Computed properties of Y2LaSi6 (P6/mmm)

Y2LaSi6 was derived from Ca2LaSi6 (P6/mmm) by replacing Ca by Y.

Method
Our DFT code relaxed the cell in PBEsol, with our DFT code's soft PAW datasets, plane waves to 420 eV, Gaussian smearing of 0.1 eV. A copy was also relaxed with the machine-learned potential PET-OMat-S.

Computing times, on virtual CPUs of a shared AMD EPYC server
Method | k-points | One run
PBEsol (our DFT code) | 5×5×8 | 22 s on 1 CPU
r2SCAN (our DFT code) | 5×5×8 | 36 s on 1 CPU
OFR2 (VASP) | 5×5×8 | not given
HSE06 (our DFT code) | 5×5×8 | 40 s on 4 CPUs
PET-OMat-S | n/a | under 1 s on 1 CPU
One run is the wall time to compute the 9-atom cell from scratch, at fixed geometry with those k-points, plus any analysis of its bands, orbitals and charges, which differs between methods.

PBEsol: This metal's shear constants change too much with the k-mesh or smearing to give. The resistivity is only the part that phonons cause in a perfect, ordered crystal, by the Boltzmann equation with harmonic phonons and no thermal expansion. In tests, half of 74 compounds measured 1.1 to 2 times r2SCAN's value, or 1.2 to 2.1 times PBEsol's, in part from their defects. A quarter measured more, carbides often several times as much, and a few about a third less than was computed. The mean over directions is the inverse of the mean conductivity, and is near a polycrystal's value.

Structure
The crystal is hexagonal (P6/mmm). Its primitive cell in fractional coordinates:
a, b, c = 7.086, 7.086, 4.006 Å; α, β, γ = 90°, 90°, 120°
Si 0.337 0 0.5
Si 0.663 0 0.5
Si 0.337 0.337 0.5
Si 0.663 0.663 0.5
Si 0 0.337 0.5
Si 0 0.663 0.5
Y 0.3333 0.6667 0
Y 0.6667 0.3333 0
La 0 0 0

Properties
Property | Method and value
Formation energy (eV/atom) | PBEsol gives −0.645, PET-OMat-S gives −0.575
Volume per atom (Å³) | PBEsol gives 19.35, PET-OMat-S gives 19.99
Resistivity from phonons at 300 K (mean over directions), in μΩ cm | PBEsol gives 29.4
Bulk modulus (GPa) | PBEsol gives 90, PET-OMat-S gives 77

It has no band gap in PBEsol. It has none in HSE06 either.

Stability
At 0 K, PBEsol finds no imaginary vibration in a supercell of 108 atoms.